Relaxed structures: Al4NPAs2

Biaxial strain was applied to Al4NPAs2 in the (001) plane. Positive strain is tensile. Indices refer to the conventional cell of the ordered crystal (Cm). The atoms and the rest of the lattice relaxed, so that the only stress is the imposed one.

Al4NPAs2 (Cm), -3% biaxial strain in the (001) plane, relaxed in r2SCAN (VASP):
{"group": "Cm", "cell": {"a": 13.356, "b": 3.643, "c": 6.517, "beta": 115.74}, "sites": [["Al", "2a", 0.2468, 0.5, 0.0746], ["Al", "2a", 0.2768, 0, 0.6254], ["Al", "2a", 0.4805, 0.5, 0.6798], ["Al", "2a", 0.4964, 0, 0.1063], ["As", "2a", 0.1963, 0.5, 0.3775], ["As", "2a", 0.4418, 0.5, 0.2667], ["N", "2a", 0.4377, 0, 0.7762], ["P", "2a", 0.1757, 0, 0.8454]]}

Al4NPAs2 (Cm), -3% biaxial strain in the (001) plane, relaxed in PBEsol (VASP):
{"group": "Cm", "cell": {"a": 13.306, "b": 3.65, "c": 6.519, "beta": 115.28}, "sites": [["Al", "2a", 0.0022, 0.5, 0.8987], ["Al", "2a", 0.0221, 0, 0.3232], ["Al", "2a", 0.2229, 0.5, 0.3701], ["Al", "2a", 0.2528, 0, 0.9243], ["As", "2a", 0.0566, 0, 0.7349], ["As", "2a", 0.303, 0, 0.6173], ["N", "2a", 0.0622, 0.5, 0.2268], ["P", "2a", 0.3262, 0.5, 0.1526]]}

Al4NPAs2 (Cm), -1.5% biaxial strain in the (001) plane, relaxed in r2SCAN (VASP):
{"group": "Cm", "cell": {"a": 13.562, "b": 3.7, "c": 6.492, "beta": 116.67}, "sites": [["Al", "2a", 0.2463, 0.5, 0.0723], ["Al", "2a", 0.277, 0, 0.6255], ["Al", "2a", 0.4808, 0.5, 0.6811], ["Al", "2a", 0.4967, 0, 0.1107], ["As", "2a", 0.1971, 0.5, 0.3766], ["As", "2a", 0.441, 0.5, 0.2646], ["N", "2a", 0.4376, 0, 0.777], ["P", "2a", 0.1755, 0, 0.8441]]}

Al4NPAs2 (Cm), -1.5% biaxial strain in the (001) plane, relaxed in PBEsol (VASP):
{"group": "Cm", "cell": {"a": 13.511, "b": 3.706, "c": 6.492, "beta": 116.34}, "sites": [["Al", "2a", 0.2465, 0.5, 0.0723], ["Al", "2a", 0.2774, 0, 0.6297], ["Al", "2a", 0.478, 0.5, 0.6789], ["Al", "2a", 0.4979, 0, 0.1069], ["As", "2a", 0.1982, 0.5, 0.381], ["As", "2a", 0.4424, 0.5, 0.2635], ["N", "2a", 0.4378, 0, 0.7747], ["P", "2a", 0.1737, 0, 0.8449]]}

Al4NPAs2 (Cm), +1.5% biaxial strain in the (001) plane, relaxed in r2SCAN (VASP):
{"group": "Cm", "cell": {"a": 13.789, "b": 3.812, "c": 6.442, "beta": 116.91}, "sites": [["Al", "2a", 0.2451, 0.5, 0.4213], ["Al", "2a", 0.278, 0, 0.9296], ["Al", "2a", 0.4817, 0.5, 0.2806], ["Al", "2a", 0.4973, 0, 0.877], ["As", "2a", 0.1982, 0.5, 0.0195], ["As", "2a", 0.4391, 0.5, 0.6194], ["N", "2a", 0.4373, 0, 0.097], ["P", "2a", 0.1754, 0, 0.5078]]}

Al4NPAs2 (Cm), +1.5% biaxial strain in the (001) plane, relaxed in PBEsol (VASP):
{"group": "Cm", "cell": {"a": 13.775, "b": 3.819, "c": 6.428, "beta": 117.07}, "sites": [["Al", "2a", 0.2452, 0.5, 0.4234], ["Al", "2a", 0.2786, 0, 0.9262], ["Al", "2a", 0.4783, 0.5, 0.2751], ["Al", "2a", 0.4988, 0, 0.8814], ["As", "2a", 0.2001, 0.5, 0.0195], ["As", "2a", 0.4404, 0.5, 0.6227], ["N", "2a", 0.4377, 0, 0.0993], ["P", "2a", 0.173, 0, 0.5042]]}

Al4NPAs2 (Cm), +3% biaxial strain in the (001) plane, relaxed in r2SCAN (VASP):
{"group": "Cm", "cell": {"a": 13.724, "b": 3.869, "c": 6.419, "beta": 115.56}, "sites": [["Al", "2a", 0.2445, 0.5, 0.4213], ["Al", "2a", 0.2786, 0, 0.9302], ["Al", "2a", 0.4822, 0.5, 0.2812], ["Al", "2a", 0.4975, 0, 0.8747], ["As", "2a", 0.1986, 0.5, 0.0195], ["As", "2a", 0.4381, 0.5, 0.6208], ["N", "2a", 0.437, 0, 0.0965], ["P", "2a", 0.1754, 0, 0.5077]]}

Al4NPAs2 (Cm), +3% biaxial strain in the (001) plane, relaxed in PBEsol (VASP):
{"group": "Cm", "cell": {"a": 13.691, "b": 3.875, "c": 6.394, "beta": 115.61}, "sites": [["Al", "2a", 0.2444, 0.5, 0.424], ["Al", "2a", 0.2794, 0, 0.927], ["Al", "2a", 0.4787, 0.5, 0.2749], ["Al", "2a", 0.4992, 0, 0.8785], ["As", "2a", 0.2007, 0.5, 0.0199], ["As", "2a", 0.4392, 0.5, 0.624], ["N", "2a", 0.4375, 0, 0.099], ["P", "2a", 0.1728, 0, 0.5047]]}

Al4NPAs2 (Cm), +3% biaxial strain in the (001) plane, other dimensions held, relaxed in r2SCAN (VASP):
{"group": "Cm", "cell": {"a": 13.997, "b": 3.869, "c": 6.511, "beta": 116.8}, "sites": [["Al", "2a", 0.2449, 0.5, 0.42], ["Al", "2a", 0.2782, 0, 0.9322], ["Al", "2a", 0.4837, 0.5, 0.2839], ["Al", "2a", 0.4961, 0, 0.8752], ["As", "2a", 0.1976, 0.5, 0.0189], ["As", "2a", 0.438, 0.5, 0.6184], ["N", "2a", 0.4367, 0, 0.0948], ["P", "2a", 0.1768, 0, 0.5085]]}

Al4NPAs2 (Cm), +3% biaxial strain in the (001) plane, other dimensions held, relaxed in PBEsol (VASP):
{"group": "Cm", "cell": {"a": 14.003, "b": 3.875, "c": 6.501, "beta": 117.04}, "sites": [["Al", "2a", 0.2448, 0.5, 0.4218], ["Al", "2a", 0.2789, 0, 0.9303], ["Al", "2a", 0.4811, 0.5, 0.2789], ["Al", "2a", 0.4971, 0, 0.8786], ["As", "2a", 0.199, 0.5, 0.0186], ["As", "2a", 0.439, 0.5, 0.6208], ["N", "2a", 0.4372, 0, 0.097], ["P", "2a", 0.175, 0, 0.5061]]}
